Relaxed structures: ZrSiO4

In ZrSiO4, a fraction x of the Si atoms was replaced by Pb. Every composition used one cell of 12 atoms with 2 of these sites, and the atoms and the lattice relaxed.

ZrPbO4 (I41/amd), unstable to distortion according to a learned potential, relaxed in PBEsol (VASP):
{"group": "I4_1/amd", "origin": 2, "cell": {"a": 6.828, "c": 7.059}, "sites": [["O", "16h", 0, 0.062, 0.648], ["Pb", "4a", 0, 0.25, 0.875], ["Zr", "4b", 0, 0.25, 0.375]]}
